Relaxed structures: Rh

A uniaxial stress strained pure Rh along [111]. Positive strain is tensile. The atoms and the rest of the lattice relaxed, so that the only stress is the imposed one.

Rh (Fm-3m), relaxed in TM (VASP):
{"group": "Fm-3m", "cell": {"a": 3.801}, "sites": [["Rh", "4a", 0, 0, 0]]}

Rh (Fm-3m), relaxed in revTPSS (VASP):
{"group": "Fm-3m", "cell": {"a": 3.782}, "sites": [["Rh", "4a", 0, 0, 0]]}

Rh (Fm-3m), -1.2% uniaxial strain along [111], relaxed in r2SCAN (our DFT code):
{"group": "R-3m", "cell": {"a": 2.694, "c": 6.502}, "sites": [["Rh", "3a", 0, 0, 0]]}

Rh (Fm-3m), -1.2% uniaxial strain along [111], relaxed in PBEsol (VASP):
{"group": "R-3m", "cell": {"a": 2.679, "c": 6.467}, "sites": [["Rh", "3a", 0, 0, 0]]}

Rh (Fm-3m), -1.2% uniaxial strain along [111], relaxed in LDA (our DFT code):
{"group": "R-3m", "cell": {"a": 2.661, "c": 6.424}, "sites": [["Rh", "3a", 0, 0, 0]]}

Rh (Fm-3m), -1.2% uniaxial strain along [111], relaxed in TM (VASP):
{"group": "R-3m", "cell": {"a": 2.694, "c": 6.505}, "sites": [["Rh", "3a", 0, 0, 0]]}

Rh (Fm-3m), -1.2% uniaxial strain along [111], relaxed in revTPSS (VASP):
{"group": "R-3m", "cell": {"a": 2.681, "c": 6.471}, "sites": [["Rh", "3a", 0, 0, 0]]}

Rh (Fm-3m), -1.2% uniaxial strain along [111], relaxed in HSE06 (our DFT code):
{"group": "R-3m", "cell": {"a": 2.68, "c": 6.467}, "sites": [["Rh", "3a", 0, 0, 0]]}

Rh (Fm-3m), +1.2% uniaxial strain along [111], relaxed in r2SCAN (our DFT code):
{"group": "R-3m", "cell": {"a": 2.68, "c": 6.66}, "sites": [["Rh", "3a", 0, 0, 0]]}

Rh (Fm-3m), +1.2% uniaxial strain along [111], relaxed in PBEsol (VASP):
{"group": "R-3m", "cell": {"a": 2.666, "c": 6.624}, "sites": [["Rh", "3a", 0, 0, 0]]}

Rh (Fm-3m), +1.2% uniaxial strain along [111], relaxed in LDA (our DFT code):
{"group": "R-3m", "cell": {"a": 2.648, "c": 6.58}, "sites": [["Rh", "3a", 0, 0, 0]]}

Rh (Fm-3m), +1.2% uniaxial strain along [111], relaxed in TM (VASP):
{"group": "R-3m", "cell": {"a": 2.682, "c": 6.663}, "sites": [["Rh", "3a", 0, 0, 0]]}

Rh (Fm-3m), +1.2% uniaxial strain along [111], relaxed in revTPSS (VASP):
{"group": "R-3m", "cell": {"a": 2.668, "c": 6.629}, "sites": [["Rh", "3a", 0, 0, 0]]}

Rh (Fm-3m), +1.2% uniaxial strain along [111], relaxed in HSE06 (our DFT code):
{"group": "R-3m", "cell": {"a": 2.666, "c": 6.624}, "sites": [["Rh", "3a", 0, 0, 0]]}

Rh (Fm-3m), +2.4% uniaxial strain along [111], relaxed in r2SCAN (our DFT code):
{"group": "R-3m", "cell": {"a": 2.675, "c": 6.739}, "sites": [["Rh", "3a", 0, 0, 0]]}

Rh (Fm-3m), +2.4% uniaxial strain along [111], relaxed in PBEsol (VASP):
{"group": "R-3m", "cell": {"a": 2.66, "c": 6.702}, "sites": [["Rh", "3a", 0, 0, 0]]}

Rh (Fm-3m), +2.4% uniaxial strain along [111], relaxed in LDA (our DFT code):
{"group": "R-3m", "cell": {"a": 2.642, "c": 6.658}, "sites": [["Rh", "3a", 0, 0, 0]]}

Rh (Fm-3m), +2.4% uniaxial strain along [111], relaxed in TM (VASP):
{"group": "R-3m", "cell": {"a": 2.676, "c": 6.742}, "sites": [["Rh", "3a", 0, 0, 0]]}

Rh (Fm-3m), +2.4% uniaxial strain along [111], relaxed in revTPSS (VASP):
{"group": "R-3m", "cell": {"a": 2.662, "c": 6.707}, "sites": [["Rh", "3a", 0, 0, 0]]}

Rh (Fm-3m), +2.4% uniaxial strain along [111], relaxed in HSE06 (our DFT code):
{"group": "R-3m", "cell": {"a": 2.66, "c": 6.703}, "sites": [["Rh", "3a", 0, 0, 0]]}

Rh (Fm-3m), +2.4% uniaxial strain along [111], other dimensions held, relaxed in r2SCAN (our DFT code):
{"group": "R-3m", "cell": {"a": 2.687, "c": 6.739}, "sites": [["Rh", "3a", 0, 0, 0]]}

Rh (Fm-3m), +2.4% uniaxial strain along [111], other dimensions held, relaxed in PBEsol (VASP):
{"group": "R-3m", "cell": {"a": 2.672, "c": 6.702}, "sites": [["Rh", "3a", 0, 0, 0]]}

Rh (Fm-3m), +2.4% uniaxial strain along [111], other dimensions held, relaxed in LDA (our DFT code):
{"group": "R-3m", "cell": {"a": 2.654, "c": 6.658}, "sites": [["Rh", "3a", 0, 0, 0]]}

Rh (Fm-3m), +2.4% uniaxial strain along [111], other dimensions held, relaxed in TM (VASP):
{"group": "R-3m", "cell": {"a": 2.688, "c": 6.742}, "sites": [["Rh", "3a", 0, 0, 0]]}

Rh (Fm-3m), +2.4% uniaxial strain along [111], other dimensions held, relaxed in revTPSS (VASP):
{"group": "R-3m", "cell": {"a": 2.674, "c": 6.707}, "sites": [["Rh", "3a", 0, 0, 0]]}

Rh (Fm-3m), +2.4% uniaxial strain along [111], other dimensions held, relaxed in HSE06 (our DFT code):
{"group": "R-3m", "cell": {"a": 2.672, "c": 6.703}, "sites": [["Rh", "3a", 0, 0, 0]]}
